Relaxed structures: CuSbS2

Biaxial strain was applied to CuSbS2 in the (001) plane. Positive strain is tensile. The atoms and the rest of the lattice relaxed, so that the only stress is the imposed one.

CuSbS2 (Pnma), -0.5% biaxial strain in the (001) plane, relaxed in r2SCAN:
{"group": "Pnma", "cell": {"a": 6.052, "b": 3.773, "c": 14.622}, "sites": [["Cu", "4c", 0.2464, 0.25, 0.826], ["S", "4c", 0.1227, 0.25, 0.6784], ["S", "4c", 0.1236, 0.75, 0.9006], ["Sb", "4c", 0.2289, 0.75, 0.5664]]}

CuSbS2 (Pnma), -0.5% biaxial strain in the (001) plane, relaxed in PBEsol:
{"group": "Pnma", "cell": {"a": 5.982, "b": 3.746, "c": 14.198}, "sites": [["Cu", "4c", 0.2468, 0.25, 0.828], ["S", "4c", 0.123, 0.25, 0.6779], ["S", "4c", 0.1255, 0.75, 0.9042], ["Sb", "4c", 0.2212, 0.75, 0.5594]]}

CuSbS2 (Pnma), -1% biaxial strain in the (001) plane, relaxed in r2SCAN:
{"group": "Pnma", "cell": {"a": 6.022, "b": 3.754, "c": 14.685}, "sites": [["Cu", "4c", 0.2462, 0.25, 0.8258], ["S", "4c", 0.1237, 0.25, 0.6787], ["S", "4c", 0.1244, 0.75, 0.9011], ["Sb", "4c", 0.2279, 0.75, 0.5666]]}

CuSbS2 (Pnma), -1% biaxial strain in the (001) plane, relaxed in PBEsol:
{"group": "Pnma", "cell": {"a": 5.952, "b": 3.727, "c": 14.261}, "sites": [["Cu", "4c", 0.2468, 0.25, 0.8278], ["S", "4c", 0.1244, 0.25, 0.6782], ["S", "4c", 0.1265, 0.75, 0.9046], ["Sb", "4c", 0.2204, 0.75, 0.5596]]}

CuSbS2 (Pnma), -1.5% biaxial strain in the (001) plane, relaxed in r2SCAN:
{"group": "Pnma", "cell": {"a": 5.991, "b": 3.735, "c": 14.752}, "sites": [["Cu", "4c", 0.246, 0.25, 0.8256], ["S", "4c", 0.1248, 0.25, 0.6791], ["S", "4c", 0.1253, 0.75, 0.9016], ["Sb", "4c", 0.2269, 0.75, 0.5668]]}

CuSbS2 (Pnma), -1.5% biaxial strain in the (001) plane, relaxed in PBEsol:
{"group": "Pnma", "cell": {"a": 5.922, "b": 3.708, "c": 14.325}, "sites": [["Cu", "4c", 0.247, 0.25, 0.8276], ["S", "4c", 0.126, 0.25, 0.6784], ["S", "4c", 0.1276, 0.75, 0.9051], ["Sb", "4c", 0.2196, 0.75, 0.5598]]}

CuSbS2 (Pnma), -1.5% biaxial strain in the (001) plane, other dimensions held, relaxed in r2SCAN:
{"group": "Pnma", "cell": {"a": 5.991, "b": 3.735, "c": 14.559}, "sites": [["Cu", "4c", 0.2459, 0.25, 0.826], ["S", "4c", 0.124, 0.25, 0.6783], ["S", "4c", 0.124, 0.75, 0.9022], ["Sb", "4c", 0.2255, 0.75, 0.5646]]}

CuSbS2 (Pnma), -1.5% biaxial strain in the (001) plane, other dimensions held, relaxed in PBEsol:
{"group": "Pnma", "cell": {"a": 5.922, "b": 3.708, "c": 14.136}, "sites": [["Cu", "4c", 0.246, 0.25, 0.8278], ["S", "4c", 0.1241, 0.25, 0.6778], ["S", "4c", 0.1252, 0.75, 0.905], ["Sb", "4c", 0.2176, 0.75, 0.5579]]}
